Relaxed structures: SiGe

In strained SiGe, one Ge atom in 27 (next to 1 Ge and 3 Si) was replaced by Sb or Bi. All runs used one cell of 54 atoms, in which the atoms and the lattice normal to the strained plane relaxed.

SiGe (Cm), under -1% of biaxial strain in the (10-10) plane ({211} on the underlying cubic axes), relaxed in PBEsol:
{"group": "Cm", "cell": {"a": 6.821, "b": 3.892, "c": 9.521, "beta": 90.16}, "sites": [["Ge", "2a", 0.1662, 0.5, 0.9167], ["Ge", "2a", 0.1672, 0.5, 0.1725], ["Ge", "2a", 0.3337, 0, 0.8282], ["Si", "2a", 0.0003, 0, 0.5003], ["Si", "2a", 0.3329, 0, 0.5776], ["Si", "2a", 0.4997, 0.5, 0.2547]]}

Sb substituting for Ge (next to 1 Ge and 3 Si) in SiGe (Cm), under -1% of biaxial strain in the (10-10) plane ({211} on the underlying cubic axes), 1 in 27, relaxed in PBEsol:
54
Lattice="11.6771 0 0 -5.8385 9.5327 -3.4664 0 9.4981 6.8364" pbc="T T T"
Ge -3.888 8.73 -2.312
Ge -0.004 8.73 -2.312
Ge 3.892 8.737 -2.326
Si -1.946 5.495 -1.163
Si 1.941 5.494 -1.163
Si 5.844 5.494 -1.163
Ge -1.946 7.882 -1.159
Ge 1.951 7.884 -1.17
Ge 5.834 7.884 -1.17
Si 3.892 11.957 -0.054
Si -0.004 2.436 -0.012
Si 7.788 2.436 -0.012
Si -0.003 4.773 -0.006
Si 3.892 4.799 -0.005
Si 7.788 4.773 -0.006
Si -3.885 11.957 -0.039
Si -0.007 11.957 -0.039
Si 3.892 2.473 0.143
Ge 9.731 1.644 1.139
Ge -1.946 8.725 1.111
Ge 1.934 8.718 1.107
Ge 5.85 8.718 1.107
Ge -1.946 11.165 1.113
Ge 1.944 11.156 1.075
Ge 5.841 11.156 1.075
Ge 1.915 1.635 1.167
Ge 5.87 1.635 1.167
Ge 3.892 7.86 2.224
Si -3.891 15.001 2.233
Si -0.001 15.001 2.233
Si 3.892 15.008 2.226
Ge 3.892 17.399 2.235
Si -0.001 5.485 2.266
Si 3.892 5.478 2.272
Si 7.786 5.485 2.266
Ge -0.006 7.871 2.263
Ge 7.79 7.871 2.263
Ge -3.93 17.384 2.256
Ge 0.038 17.384 2.256
Si 1.822 11.987 3.309
Si 5.963 11.987 3.309
Si 1.944 4.762 3.425
Si 5.84 4.762 3.425
Si 9.731 4.761 3.42
Si -1.946 11.947 3.38
Si -1.946 14.285 3.394
Si 1.947 14.309 3.392
Si 5.838 14.309 3.392
Ge 3.892 8.525 4.544
Ge -0.007 8.711 4.534
Ge 7.792 8.711 4.534
Ge -0.029 11.148 4.558
Sb 3.892 11.138 4.551
Ge 7.814 11.148 4.558

Bi substituting for Ge (next to 1 Ge and 3 Si) in SiGe (Cm), under -1% of biaxial strain in the (10-10) plane ({211} on the underlying cubic axes), 1 in 27, relaxed in PBEsol:
54
Lattice="11.6771 0 0 -5.8385 9.5324 -3.4723 0 9.4985 6.8501" pbc="T T T"
Ge -3.887 8.73 -2.317
Ge -0.005 8.73 -2.317
Ge 3.892 8.736 -2.331
Si -1.946 5.496 -1.167
Si 1.942 5.493 -1.164
Si 5.843 5.493 -1.164
Ge -1.946 7.882 -1.159
Ge 1.949 7.884 -1.171
Ge 5.835 7.884 -1.171
Si 3.892 11.959 -0.056
Si -0.001 2.436 -0.012
Si 7.786 2.436 -0.012
Si -0.004 4.774 -0.005
Si 3.892 4.803 0.004
Si 7.788 4.774 -0.005
Si -3.887 11.957 -0.037
Si -0.006 11.957 -0.037
Si 3.892 2.492 0.204
Ge 9.731 1.645 1.141
Ge -1.946 8.727 1.113
Ge 1.934 8.718 1.109
Ge 5.851 8.718 1.109
Ge -1.946 11.166 1.118
Ge 1.941 11.156 1.071
Ge 5.844 11.156 1.071
Ge 1.91 1.637 1.18
Ge 5.874 1.637 1.18
Ge 3.892 7.855 2.224
Si -3.893 15 2.24
Si 0.001 15 2.24
Si 3.892 15.007 2.231
Ge 3.892 17.401 2.24
Si 0 5.485 2.27
Si 3.892 5.48 2.272
Si 7.785 5.485 2.27
Ge -0.006 7.872 2.267
Ge 7.79 7.872 2.267
Ge -3.933 17.377 2.263
Ge 0.041 17.377 2.263
Si 1.776 12.004 3.286
Si 6.009 12.004 3.286
Si 1.944 4.763 3.431
Si 5.84 4.763 3.431
Si 9.731 4.762 3.426
Si -1.946 11.947 3.388
Si -1.946 14.286 3.402
Si 1.941 14.314 3.397
Si 5.843 14.314 3.397
Ge -0.005 8.712 4.541
Ge 7.79 8.712 4.541
Ge 3.892 8.464 4.55
Bi 3.892 11.132 4.566
Ge -0.036 11.151 4.566
Ge 7.82 11.151 4.566
